Tetragonal Ta2Ag9Ni from first principles

This crystal was derived from Ta2Pt9Ni (P4/mmm) by replacing Pt by Ag.

How was it computed?
Structure relaxed by PBEsol in our DFT code. Relaxed separately: the hybrid HSE06 (our DFT code), the machine-learned potential SevenNet-0 and r2SCAN (our DFT code).

Computing times, on virtual CPUs of a shared Intel Xeon server
Method | k-points | One run
PBEsol (our DFT code) | 8×8×3 | 2.2 min on 1 CPU
r2SCAN (our DFT code) | 8×8×3 | 98 s on 2 CPUs
HISS (our DFT code) | 8×8×3 | 1.6 min on 16 CPUs
HSE06 (our DFT code) | 8×8×3 | 1.8 min on 16 CPUs
SevenNet-0 | n/a | under 1 s on 1 CPU
One run is the wall time to compute the 12-atom cell from scratch, at fixed geometry with those k-points, plus any analysis of its bands, orbitals and charges, which differs between methods.

PBEsol: This metal's shear constants change too much with the k-mesh or smearing to give. HSE06 tends to make a metal's bands too wide and its moments too large, so a GGA is often nearer to measurement. The density of states is a broadened average over interpolated bands, and can be 20% or more from the value at the Fermi level itself. The spins were started parallel, and another order may lie lower. A review of the runs doubts the spin moment per atom from LDA (SIESTA), as a missing or small moment may come from starting with too little spin, or none.

What does the calculation predict?
Property | Method and value
Formation energy (eV/atom) | PBEsol gives 0.457, SevenNet-0 gives 0.346
Spin moment per atom (μB) | PBEsol gives 0.24, HSE06 gives 0.41, r2SCAN gives 0.36
Volume per atom (Å³) | PBEsol gives 16.47, SevenNet-0 gives 17.57
Bulk modulus (GPa) | PBEsol gives 139, SevenNet-0 gives 107
Density of states within 0.4 eV of E_F (states/eV per atom) | PBEsol gives 1.06, HSE06 gives 0.40, r2SCAN gives 0.79
Highest phonon at Γ (cm⁻¹) | PBEsol gives 182, SevenNet-0 gives 168

It has no band gap in PBEsol. It has none in HISS or HSE06 either. With 10×10×4 k-points in place of 8×8×3, PBEsol gives a spin moment per atom of 0.20 μB. Local-orbital LDA in the program SIESTA disagrees on the spin moment per atom, giving 0.00 μB.

What is known of its stability?
At 0 K, PBEsol finds no imaginary vibration at the zone centre. In PBEsol it is unstable against its elements.

Where are the atoms?
Tetragonal, P4/mmm (No. 123), with a = 4.036 Å, c = 12.131 Å
Ni 1a (0, 0, 0)
Ta 2g (0, 0, 0.3241)
Ag 1c (1/2, 1/2, 0), 2e (0, 1/2, 1/2), 2h (1/2, 1/2, 0.3270), 4i (0, 1/2, 0.1569)